Relaxed structures: SnWO5

In SnWO5, every Sn atom was replaced by Ti or V. Each began in the structure of SnWO5, and the atoms and the lattice relaxed within its symmetry.

VWO5 (Pmn21), held on the lattice of SnWO5, spin-polarized, relaxed in PBE (VASP):
{"group": "Pmn2_1", "cell": {"a": 3.817, "b": 3.893, "c": 13.661}, "sites": [["O", "2a", 0, 0.494, 0.848], ["O", "2a", 0, 0.5242, 0.1429], ["O", "2a", 0, 0.9933, 0.9853], ["O", "2a", 0, 0.994, 0.6957], ["O", "2a", 0, 0.9986, 0.3166], ["V", "2a", 0, 0.9407, 0.1573], ["W", "2a", 0, 0.9657, 0.8543]]}
